Relaxed structures: Cu3Ge

Biaxial strain was applied to Cu3Ge in the (010) plane. Positive strain is tensile. The atoms and the rest of the lattice relaxed, so that the only stress is the imposed one.

Cu3Ge (Pmmn), +1% biaxial strain in the (010) plane, relaxed in r2SCAN:
{"group": "Pmmn", "origin": 2, "cell": {"a": 4.22, "b": 5.179, "c": 4.567}, "sites": [["Cu", "2a", 0.25, 0.25, 0.1641], ["Cu", "4e", 0.25, 0.0014, 0.6624], ["Ge", "2b", 0.25, 0.75, 0.1742]]}

Cu3Ge (Pmmn), +1% biaxial strain in the (010) plane, relaxed in PBEsol:
{"group": "Pmmn", "origin": 2, "cell": {"a": 4.206, "b": 5.145, "c": 4.554}, "sites": [["Cu", "2a", 0.25, 0.25, 0.1658], ["Cu", "4e", 0.25, 0.0013, 0.6623], ["Ge", "2b", 0.25, 0.75, 0.1715]]}

Cu3Ge (Pmmn), +2% biaxial strain in the (010) plane, relaxed in r2SCAN:
{"group": "Pmmn", "origin": 2, "cell": {"a": 4.262, "b": 5.128, "c": 4.612}, "sites": [["Cu", "2a", 0.25, 0.25, 0.1642], ["Cu", "4e", 0.25, 0.0013, 0.6613], ["Ge", "2b", 0.25, 0.75, 0.1726]]}

Cu3Ge (Pmmn), +2% biaxial strain in the (010) plane, relaxed in PBEsol:
{"group": "Pmmn", "origin": 2, "cell": {"a": 4.248, "b": 5.097, "c": 4.599}, "sites": [["Cu", "2a", 0.25, 0.25, 0.1662], ["Cu", "4e", 0.25, 0.0013, 0.6612], ["Ge", "2b", 0.25, 0.75, 0.1697]]}

Cu3Ge (Pmmn), +3% biaxial strain in the (010) plane, relaxed in r2SCAN:
{"group": "Pmmn", "origin": 2, "cell": {"a": 4.304, "b": 5.088, "c": 4.657}, "sites": [["Cu", "2a", 0.25, 0.25, 0.1648], ["Cu", "4e", 0.25, 0.0013, 0.6606], ["Ge", "2b", 0.25, 0.75, 0.1714]]}

Cu3Ge (Pmmn), +3% biaxial strain in the (010) plane, relaxed in PBEsol:
{"group": "Pmmn", "origin": 2, "cell": {"a": 4.289, "b": 5.059, "c": 4.644}, "sites": [["Cu", "2a", 0.25, 0.25, 0.167], ["Cu", "4e", 0.25, 0.0013, 0.6606], ["Ge", "2b", 0.25, 0.75, 0.1684]]}

Cu3Ge (Pmmn), +3% biaxial strain in the (010) plane, relaxed in HSE06:
{"group": "Pmmn", "origin": 2, "cell": {"a": 4.343, "b": 5.169, "c": 4.716}, "sites": [["Cu", "2a", 0.25, 0.25, 0.1609], ["Cu", "4e", 0.25, 0.0015, 0.6616], ["Ge", "2b", 0.25, 0.75, 0.1751]]}

Cu3Ge (Pmmn), +3% biaxial strain in the (010) plane, other dimensions held, relaxed in r2SCAN:
{"group": "Pmmn", "origin": 2, "cell": {"a": 4.304, "b": 5.241, "c": 4.657}, "sites": [["Cu", "2a", 0.25, 0.25, 0.1647], ["Cu", "4e", 0.25, 0.0016, 0.6615], ["Ge", "2b", 0.25, 0.75, 0.1747]]}

Cu3Ge (Pmmn), +3% biaxial strain in the (010) plane, other dimensions held, relaxed in PBEsol:
{"group": "Pmmn", "origin": 2, "cell": {"a": 4.289, "b": 5.208, "c": 4.644}, "sites": [["Cu", "2a", 0.25, 0.25, 0.1671], ["Cu", "4e", 0.25, 0.0016, 0.6615], ["Ge", "2b", 0.25, 0.75, 0.1711]]}
